Relaxed structures: Sc5PtSb3

Biaxial strain was applied to Sc5PtSb3 in the (0001) plane. Positive strain is tensile. Indices refer to the conventional cell of the ordered crystal (P63/mcm). The atoms and the rest of the lattice relaxed, so that the only stress is the imposed one.

Sc5PtSb3 (P63/mcm), -1.5% biaxial strain in the (0001) plane, relaxed in PBE (VASP):
{"group": "P6_3/mcm", "cell": {"a": 8.591, "c": 6.131}, "sites": [["Pt", "2b", 0, 0, 0], ["Sb", "6g", 0, 0.3925, 0.25], ["Sc", "4d", "1/3", "2/3", 0], ["Sc", "6g", 0, 0.2592, 0.75]]}

Sc5PtSb3 (P63/mcm), +1.5% biaxial strain in the (0001) plane, relaxed in PBE (VASP):
{"group": "P6_3/mcm", "cell": {"a": 8.852, "c": 5.903}, "sites": [["Pt", "2b", 0, 0, 0], ["Sb", "6g", 0, 0.3896, 0.25], ["Sc", "4d", "1/3", "2/3", 0], ["Sc", "6g", 0, 0.2623, 0.75]]}

Sc5PtSb3 (P63/mcm), +3% biaxial strain in the (0001) plane, relaxed in PBE (VASP):
{"group": "P6_3/mcm", "cell": {"a": 8.983, "c": 5.852}, "sites": [["Pt", "2b", 0, 0, 0], ["Sb", "6g", 0, 0.3893, 0.25], ["Sc", "4d", "1/3", "2/3", 0], ["Sc", "6g", 0, 0.261, 0.75]]}

Sc5PtSb3 (P63/mcm), +3% biaxial strain in the (0001) plane, other dimensions held, relaxed in PBE (VASP):
{"group": "P6_3/mcm", "cell": {"a": 8.983, "c": 5.957}, "sites": [["Pt", "2b", 0, 0, 0], ["Sb", "6g", 0, 0.3899, 0.25], ["Sc", "4d", "1/3", "2/3", 0], ["Sc", "6g", 0, 0.2601, 0.75]]}
